Relaxed structures: Rb2SbCl6

One point defect at a time was put into Rb2SbCl6: Cl vacancy; O interstitial. The perfect cell has 36 atoms. Its lattice was held, and the atoms relaxed.

Rb2SbCl6 (Fm-3m), relaxed in r2SCAN:
{"group": "Fm-3m", "cell": {"a": 10.212}, "sites": [["Cl", "24e", 0, 0, 0.2466], ["Rb", "8c", 0.25, 0.25, 0.25], ["Sb", "4a", 0, 0, 0]]}

A neutral Cl vacancy in Rb2SbCl6 (Fm-3m), 36-atom cell, relaxed in r2SCAN:
{"group": "P4mm", "cell": {"a": 10.212, "c": 10.212}, "sites": [["Cl", "1a", 0, 0, 0.2416], ["Cl", "1a", 0, 0, 0.7668], ["Cl", "1b", 0.5, 0.5, 0.2148], ["Cl", "2c", 0, 0.5, 0.2514], ["Cl", "2c", 0, 0.5, 0.7529], ["Cl", "4e", 0, 0.2369, 0.0036], ["Cl", "4e", 0, 0.2485, 0.5024], ["Cl", "4f", 0.2477, 0.5, 0.9941], ["Cl", "4f", 0.2533, 0.5, 0.5073], ["Rb", "4d", 0.2477, 0.2477, 0.7436], ["Rb", "4d", 0.2591, 0.2591, 0.2562], ["Sb", "1a", 0, 0, 0.0055], ["Sb", "1b", 0.5, 0.5, 0.9756], ["Sb", "2c", 0, 0.5, 0.5033]]}

A neutral Cl vacancy in Rb2SbCl6 (Fm-3m), 36-atom cell, relaxed in PBEsol:
{"group": "P4mm", "cell": {"a": 10.113, "c": 10.113}, "sites": [["Cl", "1a", 0, 0, 0.251], ["Cl", "1a", 0, 0, 0.7582], ["Cl", "1b", 0.5, 0.5, 0.2178], ["Cl", "2c", 0, 0.5, 0.2538], ["Cl", "2c", 0, 0.5, 0.7517], ["Cl", "4e", 0, 0.2457, 0.0042], ["Cl", "4e", 0, 0.2503, 0.5026], ["Cl", "4f", 0.246, 0.5, 0.9931], ["Cl", "4f", 0.2515, 0.5, 0.5067], ["Rb", "4d", 0.2425, 0.2425, 0.7516], ["Rb", "4d", 0.2555, 0.2555, 0.2469], ["Sb", "1a", 0, 0, 0.0066], ["Sb", "1b", 0.5, 0.5, 0.9766], ["Sb", "2c", 0, 0.5, 0.5035]]}

A neutral O interstitial in Rb2SbCl6 (Fm-3m), 36-atom cell, relaxed in r2SCAN:
37
Lattice="0 0 -10.2121 0 -10.2121 0 -10.2121 0 0" pbc="T T T"
Cl -0.023 -2.642 -10.191
Sb -10.208 -10.206 -10.148
Cl -2.619 -10.195 -10.149
Cl -10.181 -7.577 -10.114
Sb -5.106 -5.213 -10.095
Cl -7.591 -0.033 -10.136
Cl -5.16 -7.597 -9.864
Cl -2.704 -5.217 -9.877
Cl -5.337 -4.975 -7.716
Rb -7.711 -7.929 -7.563
Rb -2.511 -7.943 -7.582
Rb -7.681 -2.3 -7.607
Rb -2.552 -2.311 -7.627
Cl -5.106 -0.057 -7.65
Cl -9.978 -5.108 -7.484
Cl -0.006 -0.032 -7.523
Cl -2.411 -5.125 -5.346
Cl -5.121 -7.602 -5.069
Cl -0.006 -7.521 -5.053
Sb -0.015 -5.111 -5.08
Cl -0.022 -2.691 -5.082
Cl -7.726 -10.178 -5.025
Sb -5.108 -10.171 -5.027
Cl -2.489 -10.153 -5.02
Cl -5.1 -2.706 -5.031
Cl -7.828 -5.102 -4.839
Cl -4.993 -4.485 -3.021
Cl -0.26 -5.089 -2.672
Cl -10.198 -10.138 -2.549
Rb -7.713 -2.259 -2.488
Rb -2.466 -2.197 -2.5
Cl -5.111 -10.15 -2.412
Rb -7.618 -7.857 -2.426
Rb -2.605 -7.825 -2.417
O -4.918 -5.716 -1.816
Cl -7.501 -5.116 -0.14
Cl -5.029 -2.821 -0.117

A neutral O interstitial in Rb2SbCl6 (Fm-3m), 36-atom cell, relaxed in PBEsol:
37
Lattice="0 0 -10.1127 0 -10.1127 0 -10.1127 0 0" pbc="T T T"
Sb -10.106 -10.099 -10.051
Cl -2.58 -10.092 -10.056
Cl -0.019 -2.588 -10.088
Cl -10.081 -7.518 -10.017
Sb -5.053 -5.156 -9.996
Cl -7.527 -0.028 -10.037
Cl -2.643 -5.164 -9.775
Cl -5.11 -7.548 -9.738
Cl -5.268 -4.893 -7.609
Cl -5.055 -0.102 -7.575
Rb -7.649 -7.801 -7.457
Rb -2.477 -7.828 -7.48
Cl -9.904 -5.064 -7.483
Rb -7.639 -2.324 -7.516
Rb -2.501 -2.342 -7.534
Cl -0.007 -0.027 -7.464
Cl -2.452 -5.083 -5.289
Cl -7.652 -10.087 -4.974
Sb -5.059 -10.083 -4.974
Cl -2.465 -10.073 -4.968
Cl -5.067 -7.542 -5.046
Cl -0.014 -7.517 -5.002
Sb -0.018 -5.068 -5.038
Cl -0.018 -2.606 -5.04
Cl -5.055 -2.684 -4.934
Cl -7.692 -5.072 -4.826
Cl -4.956 -4.399 -3.018
Cl -0.238 -5.037 -2.587
Cl -10.094 -10.04 -2.515
Rb -7.667 -2.281 -2.481
Rb -2.412 -2.217 -2.49
Cl -5.062 -10.037 -2.387
Rb -7.55 -7.727 -2.432
Rb -2.567 -7.702 -2.428
O -4.882 -5.664 -1.823
Cl -7.46 -5.058 -0.107
Cl -4.975 -2.758 -0.132
